Relaxed structures: Sr2MgIr4Sb3

One point defect at a time was put into Sr2MgIr4Sb3: Sr vacancy; Mg-on-Sb antisite (4-fold site); Mg interstitial. The perfect cell has 30 atoms. Its lattice was held, and the atoms relaxed.

Sr2MgIr4Sb3 (P-4m2), relaxed in r2SCAN:
{"group": "P-4m2", "cell": {"a": 4.382, "c": 11.155}, "sites": [["Ir", "1c", 0.5, 0.5, 0.5], ["Ir", "1d", 0, 0, 0.5], ["Ir", "2g", 0, 0.5, 0.8658], ["Mg", "1a", 0, 0, 0], ["Sb", "1b", 0.5, 0.5, 0], ["Sb", "2g", 0, 0.5, 0.6333], ["Sr", "2g", 0, 0.5, 0.2476]]}

Sr2MgIr4Sb3 (P-4m2), relaxed in PBEsol:
{"group": "P-4m2", "cell": {"a": 4.344, "c": 11.153}, "sites": [["Ir", "1c", 0.5, 0.5, 0.5], ["Ir", "1d", 0, 0, 0.5], ["Ir", "2g", 0, 0.5, 0.8651], ["Mg", "1a", 0, 0, 0], ["Sb", "1b", 0.5, 0.5, 0], ["Sb", "2g", 0, 0.5, 0.6337], ["Sr", "2g", 0, 0.5, 0.2474]]}

A neutral Sr vacancy in Sr2MgIr4Sb3 (P-4m2), 30-atom cell, relaxed in r2SCAN:
29
Lattice="-4.3818 4.3818 0 -8.7636 -4.3818 0 0 0 11.1547" pbc="T T T"
Sb -10.944 -2.18 0.02
Sb -6.583 -2.202 0.02
Sb -6.573 2.191 0.017
Mg -8.781 -4.302 0.085
Mg -8.747 -0.08 0.085
Ir -10.954 0 1.459
Ir -6.528 -0.004 1.48
Ir -2.235 0.004 1.48
Sr -8.742 2.201 2.768
Sr -4.404 2.181 2.768
Sb -6.63 -0.063 4.082
Sb -10.954 0 4.057
Sb -2.134 0.063 4.082
Ir -4.382 0 5.543
Ir -6.573 2.191 5.54
Ir -10.973 -2.163 5.583
Ir -6.554 -2.219 5.583
Ir -13.12 -0.019 5.587
Ir -8.788 0.019 5.587
Sb -8.764 -2.191 7.027
Sb -4.367 -2.178 7.052
Sb -4.397 2.178 7.052
Sr -10.954 0 8.415
Sr -6.577 -0.013 8.396
Sr -2.187 0.013 8.396
Ir -8.764 -2.191 9.631
Ir -8.758 2.142 9.67
Ir -4.387 2.24 9.67
Mg -4.382 0 11.117

A neutral Sr vacancy in Sr2MgIr4Sb3 (P-4m2), 30-atom cell, relaxed in PBEsol:
29
Lattice="-4.3444 4.3444 0 -8.6888 -4.3444 0 0 0 11.1535" pbc="T T T"
Sb -10.851 -2.164 0.025
Sb -6.527 -2.18 0.025
Sb -6.517 2.172 0.006
Mg -8.707 -4.275 0.083
Mg -8.671 -0.069 0.083
Ir -10.861 0 1.47
Ir -6.466 0.005 1.489
Ir -2.222 -0.005 1.489
Sr -4.319 -2.16 2.765
Sr -4.37 2.16 2.765
Sb -10.861 0 4.049
Sb -6.577 -0.067 4.077
Sb -2.112 0.067 4.077
Ir -4.344 0 5.538
Ir -6.517 2.172 5.532
Ir -6.499 -2.202 5.589
Ir -10.879 -2.142 5.589
Ir -13.007 -0.018 5.59
Ir -8.715 0.018 5.59
Sb -8.689 -2.172 7.038
Sb -4.325 -2.156 7.056
Sb -4.363 2.156 7.056
Sr -10.861 0 8.419
Sr -6.521 -0.014 8.396
Sr -2.167 0.014 8.396
Ir -8.689 -2.172 9.629
Ir -8.691 2.122 9.657
Ir -4.343 2.223 9.657
Mg -4.344 0 11.105

A neutral Mg-on-Sb antisite (4-fold site) in Sr2MgIr4Sb3 (P-4m2), 30-atom cell, relaxed in r2SCAN:
{"group": "C222", "cell": {"a": 6.197, "b": 18.59, "c": 11.155}, "sites": [["Ir", "2c", 0, 0.5, 0.5], ["Ir", "2d", 0, 0, 0.5], ["Ir", "4h", 0, 0.1664, 0.5], ["Ir", "4h", 0, 0.3331, 0.5], ["Ir", "4k", 0.25, 0.25, 0.8669], ["Ir", "8l", 0.2449, 0.0842, 0.1368], ["Mg", "2a", 0, 0, 0], ["Mg", "2b", 0, 0.5, 0], ["Mg", "4g", 0, 0.3357, 0], ["Sb", "4g", 0, 0.1664, 0], ["Sb", "4k", 0.25, 0.25, 0.6336], ["Sb", "8l", 0.2479, 0.4171, 0.3681], ["Sr", "4k", 0.25, 0.25, 0.247], ["Sr", "8l", 0.2493, 0.0833, 0.7528]]}

A neutral Mg-on-Sb antisite (4-fold site) in Sr2MgIr4Sb3 (P-4m2), 30-atom cell, relaxed in PBEsol:
{"group": "C222", "cell": {"a": 6.144, "b": 18.432, "c": 11.153}, "sites": [["Ir", "2c", 0, 0.5, 0.5], ["Ir", "2d", 0, 0, 0.5], ["Ir", "4h", 0, 0.1665, 0.5], ["Ir", "4h", 0, 0.333, 0.5], ["Ir", "4k", 0.25, 0.25, 0.8661], ["Ir", "8l", 0.2441, 0.0844, 0.1377], ["Mg", "2a", 0, 0, 0], ["Mg", "2b", 0, 0.5, 0], ["Mg", "4g", 0, 0.3358, 0], ["Sb", "4g", 0, 0.1665, 0], ["Sb", "4k", 0.25, 0.25, 0.6341], ["Sb", "8l", 0.2481, 0.4171, 0.3678], ["Sr", "4k", 0.25, 0.25, 0.2467], ["Sr", "8l", 0.2495, 0.0832, 0.753]]}

A neutral Mg interstitial in Sr2MgIr4Sb3 (P-4m2), 30-atom cell, relaxed in r2SCAN:
31
Lattice="-4.3818 4.3818 0 -8.7636 -4.3818 0 0 0 11.1547" pbc="T T T"
Mg -0.1 -0.004 0.012
Sb -6.646 -2.026 0.097
Mg -8.597 0.078 0.217
Sb -2.198 1.931 0.379
Ir -6.436 0.393 1.432
Ir -2.212 -0.5 1.455
Ir -11.002 0.024 1.505
Sr -8.747 -2.181 2.839
Sr -4.502 -2.167 2.782
Sr -4.322 2.222 2.859
Sb -2.27 -0.072 4.009
Sb -6.553 0.093 3.982
Sb -10.963 0.025 4.092
Ir -6.605 -2.075 5.483
Ir -8.7 0.013 5.481
Ir -4.418 0.005 5.547
Ir -0.104 0.048 5.478
Ir -2.202 2.128 5.484
Ir -6.59 2.194 5.57
Sb -4.38 -2.181 7.026
Sb -8.82 -2.129 7.045
Sb -4.401 2.191 7.006
Sr -11.035 0.083 7.513
Sr -6.612 -0.091 8.314
Sr -2.159 0.017 8.268
Ir -8.951 2.033 9.612
Ir -3.938 2.287 9.583
Ir -9.008 -2.085 9.734
Mg -10.775 -0.155 10.081
Sb -6.459 2.155 10.685
Mg -4.331 -0.064 10.992

A neutral Mg interstitial in Sr2MgIr4Sb3 (P-4m2), 30-atom cell, relaxed in PBEsol:
31
Lattice="-4.3444 4.3444 0 -8.6888 -4.3444 0 0 0 11.1535" pbc="T T T"
Mg -0.106 -0.016 0.025
Sb -6.6 -1.971 0.121
Mg -8.547 0.099 0.244
Sb -2.184 1.911 0.407
Ir -6.38 0.479 1.43
Ir -2.194 -0.565 1.456
Ir -10.918 0.037 1.517
Sr -8.674 -2.167 2.844
Sr -4.476 -2.144 2.797
Sr -4.269 2.202 2.883
Sb -2.247 -0.091 3.991
Sb -6.498 0.101 3.96
Sb -10.863 0.024 4.098
Ir -6.552 -2.051 5.482
Ir -8.614 0.001 5.485
Ir -4.379 -0.001 5.536
Ir -0.104 0.041 5.481
Ir -2.169 2.092 5.478
Ir -6.531 2.167 5.576
Sb -4.347 -2.167 7.027
Sb -4.354 2.163 7.006
Sb -8.735 -2.126 7.065
Sr -10.925 0.058 7.485
Sr -2.136 0.01 8.25
Sr -6.56 -0.104 8.312
Ir -8.895 2.019 9.602
Ir -3.861 2.262 9.566
Ir -8.958 -2.064 9.743
Mg -10.708 -0.109 10.069
Sb -6.392 2.142 10.616
Mg -4.289 -0.06 10.992
